Relaxed structures: WPtAg

Biaxial strain was applied to WPtAg in the (001) plane. Positive strain is tensile. Indices refer to the conventional cell of the ordered crystal (P4/nmm). The atoms and the rest of the lattice relaxed, so that the only stress is the imposed one.

WPtAg (P4/nmm), relaxed in BLYP (Quantum ESPRESSO):
{"group": "P4/nmm", "origin": 2, "cell": {"a": 2.853, "c": 12.752}, "sites": [["Ag", "2c", 0.25, 0.25, 0.5892], ["Pt", "2c", 0.25, 0.25, 0.2329], ["W", "2c", 0.25, 0.25, 0.9146]]}

WPtAg (P4/nmm), relaxed in r2SCAN+D3(BJ)-ATM+SOC (our DFT code):
{"group": "P4/nmm", "origin": 2, "cell": {"a": 2.781, "c": 12.3}, "sites": [["Ag", "2c", 0.25, 0.25, 0.5866], ["Pt", "2c", 0.25, 0.25, 0.2387], ["W", "2c", 0.25, 0.25, 0.9127]]}

WPtAg (P4/nmm), relaxed in TM (VASP):
{"group": "P4/nmm", "origin": 2, "cell": {"a": 2.783, "c": 12.222}, "sites": [["Ag", "2c", 0.25, 0.25, 0.5862], ["Pt", "2c", 0.25, 0.25, 0.2403], ["W", "2c", 0.25, 0.25, 0.9121]]}

WPtAg (P4/nmm), relaxed in HSE06 (our DFT code):
{"group": "P4/nmm", "origin": 2, "cell": {"a": 2.784, "c": 12.38}, "sites": [["Ag", "2c", 0.25, 0.25, 0.5883], ["Pt", "2c", 0.25, 0.25, 0.2365], ["W", "2c", 0.25, 0.25, 0.9128]]}

WPtAg (P4/nmm), relaxed in HSEsol (our DFT code):
{"group": "P4/nmm", "origin": 2, "cell": {"a": 2.764, "c": 12.224}, "sites": [["Ag", "2c", 0.25, 0.25, 0.587], ["Pt", "2c", 0.25, 0.25, 0.2386], ["W", "2c", 0.25, 0.25, 0.9121]]}

WPtAg (P4/nmm), relaxed in optB88-vdW (CP2K):
{"group": "P4/nmm", "origin": 2, "cell": {"a": 2.813, "c": 12.497}, "sites": [["Ag", "2c", 0.25, 0.25, 0.5886], ["Pt", "2c", 0.25, 0.25, 0.2354], ["W", "2c", 0.25, 0.25, 0.9139]]}

WPtAg (P4/nmm), -2.4% biaxial strain in the (001) plane, relaxed in r2SCAN (our DFT code):
{"group": "P4/nmm", "origin": 2, "cell": {"a": 2.721, "c": 12.683}, "sites": [["Ag", "2c", 0.25, 0.25, 0.5875], ["Pt", "2c", 0.25, 0.25, 0.2373], ["W", "2c", 0.25, 0.25, 0.9133]]}

WPtAg (P4/nmm), -2.4% biaxial strain in the (001) plane, relaxed in PBEsol (our DFT code):
{"group": "P4/nmm", "origin": 2, "cell": {"a": 2.709, "c": 12.53}, "sites": [["Ag", "2c", 0.25, 0.25, 0.5866], ["Pt", "2c", 0.25, 0.25, 0.2391], ["W", "2c", 0.25, 0.25, 0.9128]]}

WPtAg (P4/nmm), -2.4% biaxial strain in the (001) plane, relaxed in r2SCAN+D3(BJ)-ATM+SOC (our DFT code):
{"group": "P4/nmm", "origin": 2, "cell": {"a": 2.715, "c": 12.638}, "sites": [["Ag", "2c", 0.25, 0.25, 0.5871], ["Pt", "2c", 0.25, 0.25, 0.2381], ["W", "2c", 0.25, 0.25, 0.9133]]}

WPtAg (P4/nmm), -2.4% biaxial strain in the (001) plane, relaxed in TM (VASP):
{"group": "P4/nmm", "origin": 2, "cell": {"a": 2.716, "c": 12.545}, "sites": [["Ag", "2c", 0.25, 0.25, 0.5865], ["Pt", "2c", 0.25, 0.25, 0.24], ["W", "2c", 0.25, 0.25, 0.9127]]}

WPtAg (P4/nmm), -2.4% biaxial strain in the (001) plane, relaxed in HSE06 (our DFT code):
{"group": "P4/nmm", "origin": 2, "cell": {"a": 2.718, "c": 12.71}, "sites": [["Ag", "2c", 0.25, 0.25, 0.5887], ["Pt", "2c", 0.25, 0.25, 0.2361], ["W", "2c", 0.25, 0.25, 0.9136]]}

WPtAg (P4/nmm), -2.4% biaxial strain in the (001) plane, relaxed in HSEsol (our DFT code):
{"group": "P4/nmm", "origin": 2, "cell": {"a": 2.697, "c": 12.562}, "sites": [["Ag", "2c", 0.25, 0.25, 0.5874], ["Pt", "2c", 0.25, 0.25, 0.2381], ["W", "2c", 0.25, 0.25, 0.9129]]}

WPtAg (P4/nmm), -1.2% biaxial strain in the (001) plane, relaxed in r2SCAN (our DFT code):
{"group": "P4/nmm", "origin": 2, "cell": {"a": 2.755, "c": 12.498}, "sites": [["Ag", "2c", 0.25, 0.25, 0.5873], ["Pt", "2c", 0.25, 0.25, 0.2374], ["W", "2c", 0.25, 0.25, 0.9132]]}

WPtAg (P4/nmm), -1.2% biaxial strain in the (001) plane, relaxed in PBEsol (our DFT code):
{"group": "P4/nmm", "origin": 2, "cell": {"a": 2.743, "c": 12.351}, "sites": [["Ag", "2c", 0.25, 0.25, 0.5865], ["Pt", "2c", 0.25, 0.25, 0.2391], ["W", "2c", 0.25, 0.25, 0.9127]]}

WPtAg (P4/nmm), -1.2% biaxial strain in the (001) plane, relaxed in r2SCAN+D3(BJ)-ATM+SOC (our DFT code):
{"group": "P4/nmm", "origin": 2, "cell": {"a": 2.748, "c": 12.455}, "sites": [["Ag", "2c", 0.25, 0.25, 0.5869], ["Pt", "2c", 0.25, 0.25, 0.2383], ["W", "2c", 0.25, 0.25, 0.9131]]}

WPtAg (P4/nmm), -1.2% biaxial strain in the (001) plane, relaxed in TM (VASP):
{"group": "P4/nmm", "origin": 2, "cell": {"a": 2.749, "c": 12.367}, "sites": [["Ag", "2c", 0.25, 0.25, 0.5864], ["Pt", "2c", 0.25, 0.25, 0.24], ["W", "2c", 0.25, 0.25, 0.9125]]}

WPtAg (P4/nmm), -1.2% biaxial strain in the (001) plane, relaxed in HSE06 (our DFT code):
{"group": "P4/nmm", "origin": 2, "cell": {"a": 2.751, "c": 12.531}, "sites": [["Ag", "2c", 0.25, 0.25, 0.5885], ["Pt", "2c", 0.25, 0.25, 0.2362], ["W", "2c", 0.25, 0.25, 0.9134]]}

WPtAg (P4/nmm), -1.2% biaxial strain in the (001) plane, relaxed in HSEsol (our DFT code):
{"group": "P4/nmm", "origin": 2, "cell": {"a": 2.731, "c": 12.382}, "sites": [["Ag", "2c", 0.25, 0.25, 0.5873], ["Pt", "2c", 0.25, 0.25, 0.2382], ["W", "2c", 0.25, 0.25, 0.9127]]}

WPtAg (P4/nmm), +1.2% biaxial strain in the (001) plane, relaxed in r2SCAN (our DFT code):
{"group": "P4/nmm", "origin": 2, "cell": {"a": 2.822, "c": 12.208}, "sites": [["Ag", "2c", 0.25, 0.25, 0.5868], ["Pt", "2c", 0.25, 0.25, 0.238], ["W", "2c", 0.25, 0.25, 0.9124]]}

WPtAg (P4/nmm), +1.2% biaxial strain in the (001) plane, relaxed in PBEsol (our DFT code):
{"group": "P4/nmm", "origin": 2, "cell": {"a": 2.809, "c": 12.06}, "sites": [["Ag", "2c", 0.25, 0.25, 0.586], ["Pt", "2c", 0.25, 0.25, 0.2398], ["W", "2c", 0.25, 0.25, 0.9118]]}

WPtAg (P4/nmm), +1.2% biaxial strain in the (001) plane, relaxed in r2SCAN+D3(BJ)-ATM+SOC (our DFT code):
{"group": "P4/nmm", "origin": 2, "cell": {"a": 2.815, "c": 12.153}, "sites": [["Ag", "2c", 0.25, 0.25, 0.5864], ["Pt", "2c", 0.25, 0.25, 0.239], ["W", "2c", 0.25, 0.25, 0.9122]]}

WPtAg (P4/nmm), +1.2% biaxial strain in the (001) plane, relaxed in TM (VASP):
{"group": "P4/nmm", "origin": 2, "cell": {"a": 2.816, "c": 12.079}, "sites": [["Ag", "2c", 0.25, 0.25, 0.586], ["Pt", "2c", 0.25, 0.25, 0.2406], ["W", "2c", 0.25, 0.25, 0.9117]]}

WPtAg (P4/nmm), +1.2% biaxial strain in the (001) plane, relaxed in HSE06 (our DFT code):
{"group": "P4/nmm", "origin": 2, "cell": {"a": 2.818, "c": 12.224}, "sites": [["Ag", "2c", 0.25, 0.25, 0.588], ["Pt", "2c", 0.25, 0.25, 0.2368], ["W", "2c", 0.25, 0.25, 0.9123]]}

WPtAg (P4/nmm), +1.2% biaxial strain in the (001) plane, relaxed in HSEsol (our DFT code):
{"group": "P4/nmm", "origin": 2, "cell": {"a": 2.797, "c": 12.068}, "sites": [["Ag", "2c", 0.25, 0.25, 0.5867], ["Pt", "2c", 0.25, 0.25, 0.239], ["W", "2c", 0.25, 0.25, 0.9115]]}

WPtAg (P4/nmm), +2.4% biaxial strain in the (001) plane, relaxed in r2SCAN (our DFT code):
{"group": "P4/nmm", "origin": 2, "cell": {"a": 2.855, "c": 12.058}, "sites": [["Ag", "2c", 0.25, 0.25, 0.5866], ["Pt", "2c", 0.25, 0.25, 0.2383], ["W", "2c", 0.25, 0.25, 0.9119]]}

WPtAg (P4/nmm), +2.4% biaxial strain in the (001) plane, relaxed in PBEsol (our DFT code):
{"group": "P4/nmm", "origin": 2, "cell": {"a": 2.843, "c": 11.909}, "sites": [["Ag", "2c", 0.25, 0.25, 0.5857], ["Pt", "2c", 0.25, 0.25, 0.2402], ["W", "2c", 0.25, 0.25, 0.9113]]}

WPtAg (P4/nmm), +2.4% biaxial strain in the (001) plane, relaxed in BLYP (Quantum ESPRESSO):
{"group": "P4/nmm", "origin": 2, "cell": {"a": 2.921, "c": 12.44}, "sites": [["Ag", "2c", 0.25, 0.25, 0.5887], ["Pt", "2c", 0.25, 0.25, 0.2335], ["W", "2c", 0.25, 0.25, 0.9136]]}

WPtAg (P4/nmm), +2.4% biaxial strain in the (001) plane, relaxed in r2SCAN+D3(BJ)-ATM+SOC (our DFT code):
{"group": "P4/nmm", "origin": 2, "cell": {"a": 2.848, "c": 12.001}, "sites": [["Ag", "2c", 0.25, 0.25, 0.5861], ["Pt", "2c", 0.25, 0.25, 0.2394], ["W", "2c", 0.25, 0.25, 0.9118]]}

WPtAg (P4/nmm), +2.4% biaxial strain in the (001) plane, relaxed in TM (VASP):
{"group": "P4/nmm", "origin": 2, "cell": {"a": 2.849, "c": 11.927}, "sites": [["Ag", "2c", 0.25, 0.25, 0.5857], ["Pt", "2c", 0.25, 0.25, 0.241], ["W", "2c", 0.25, 0.25, 0.9113]]}

WPtAg (P4/nmm), +2.4% biaxial strain in the (001) plane, relaxed in HSE06 (our DFT code):
{"group": "P4/nmm", "origin": 2, "cell": {"a": 2.851, "c": 12.084}, "sites": [["Ag", "2c", 0.25, 0.25, 0.5879], ["Pt", "2c", 0.25, 0.25, 0.2371], ["W", "2c", 0.25, 0.25, 0.9118]]}

WPtAg (P4/nmm), +2.4% biaxial strain in the (001) plane, relaxed in HSEsol (our DFT code):
{"group": "P4/nmm", "origin": 2, "cell": {"a": 2.83, "c": 11.928}, "sites": [["Ag", "2c", 0.25, 0.25, 0.5865], ["Pt", "2c", 0.25, 0.25, 0.2393], ["W", "2c", 0.25, 0.25, 0.911]]}

WPtAg (P4/nmm), +2.4% biaxial strain in the (001) plane, relaxed in optB88-vdW (CP2K):
{"group": "P4/nmm", "origin": 2, "cell": {"a": 2.881, "c": 12.2}, "sites": [["Ag", "2c", 0.25, 0.25, 0.5883], ["Pt", "2c", 0.25, 0.25, 0.2359], ["W", "2c", 0.25, 0.25, 0.913]]}

WPtAg (P4/nmm), +2.4% biaxial strain in the (001) plane, other dimensions held, relaxed in r2SCAN (our DFT code):
{"group": "P4/nmm", "origin": 2, "cell": {"a": 2.855, "c": 12.352}, "sites": [["Ag", "2c", 0.25, 0.25, 0.5887], ["Pt", "2c", 0.25, 0.25, 0.2349], ["W", "2c", 0.25, 0.25, 0.913]]}

WPtAg (P4/nmm), +2.4% biaxial strain in the (001) plane, other dimensions held, relaxed in PBEsol (our DFT code):
{"group": "P4/nmm", "origin": 2, "cell": {"a": 2.843, "c": 12.205}, "sites": [["Ag", "2c", 0.25, 0.25, 0.5876], ["Pt", "2c", 0.25, 0.25, 0.237], ["W", "2c", 0.25, 0.25, 0.9124]]}

WPtAg (P4/nmm), +2.4% biaxial strain in the (001) plane, other dimensions held, relaxed in r2SCAN+D3(BJ)-ATM+SOC (our DFT code):
{"group": "P4/nmm", "origin": 2, "cell": {"a": 2.848, "c": 12.3}, "sites": [["Ag", "2c", 0.25, 0.25, 0.5881], ["Pt", "2c", 0.25, 0.25, 0.2361], ["W", "2c", 0.25, 0.25, 0.9128]]}

WPtAg (P4/nmm), +2.4% biaxial strain in the (001) plane, other dimensions held, relaxed in TM (VASP):
{"group": "P4/nmm", "origin": 2, "cell": {"a": 2.849, "c": 12.223}, "sites": [["Ag", "2c", 0.25, 0.25, 0.5876], ["Pt", "2c", 0.25, 0.25, 0.2378], ["W", "2c", 0.25, 0.25, 0.9123]]}

WPtAg (P4/nmm), +2.4% biaxial strain in the (001) plane, other dimensions held, relaxed in HSE06 (our DFT code):
{"group": "P4/nmm", "origin": 2, "cell": {"a": 2.851, "c": 12.379}, "sites": [["Ag", "2c", 0.25, 0.25, 0.5902], ["Pt", "2c", 0.25, 0.25, 0.2335], ["W", "2c", 0.25, 0.25, 0.913]]}

WPtAg (P4/nmm), +2.4% biaxial strain in the (001) plane, other dimensions held, relaxed in HSEsol (our DFT code):
{"group": "P4/nmm", "origin": 2, "cell": {"a": 2.83, "c": 12.224}, "sites": [["Ag", "2c", 0.25, 0.25, 0.5886], ["Pt", "2c", 0.25, 0.25, 0.2359], ["W", "2c", 0.25, 0.25, 0.9122]]}
